Relaxed structures: Bi2O3

Biaxial strain was applied to Bi2O3 in the (010) plane. Positive strain is tensile. The atoms and the rest of the lattice relaxed, so that the only stress is the imposed one.

Bi2O3 (Fdd2), -1% biaxial strain in the (010) plane, relaxed in PBEsol (Quantum ESPRESSO) (doubtful):
{"group": "Fdd2", "cell": {"a": 10.753, "b": 17.094, "c": 3.518}, "sites": [["Bi", "16b", 0.1166, 0.3044, 0.0268], ["O", "8a", 0, 0, 0.1913], ["O", "16b", 0.0284, 0.1852, 0.974]]}

Bi2O3 (Fdd2), +1% biaxial strain in the (010) plane, relaxed in PBEsol (Quantum ESPRESSO):
{"group": "Fdd2", "cell": {"a": 10.97, "b": 16.825, "c": 3.589}, "sites": [["Bi", "16b", 0.1161, 0.3042, 0.0375], ["O", "8a", 0, 0, 0.1785], ["O", "16b", 0.0256, 0.1839, 0.9697]]}

Bi2O3 (Fdd2), +2% biaxial strain in the (010) plane, relaxed in PBEsol (Quantum ESPRESSO):
{"group": "Fdd2", "cell": {"a": 11.078, "b": 16.714, "c": 3.624}, "sites": [["Bi", "16b", 0.1159, 0.196, 0.4577], ["O", "8a", 0, 0, 0.8276], ["O", "16b", 0.0244, 0.3166, 0.5321]]}

Bi2O3 (Fdd2), +2% biaxial strain in the (010) plane, other dimensions held, relaxed in PBEsol (Quantum ESPRESSO) (doubtful):
{"group": "Fdd2", "cell": {"a": 11.078, "b": 16.951, "c": 3.624}, "sites": [["Bi", "16b", 0.1151, 0.1969, 0.4575], ["O", "8a", 0, 0, 0.8297], ["O", "16b", 0.0247, 0.3153, 0.5311]]}
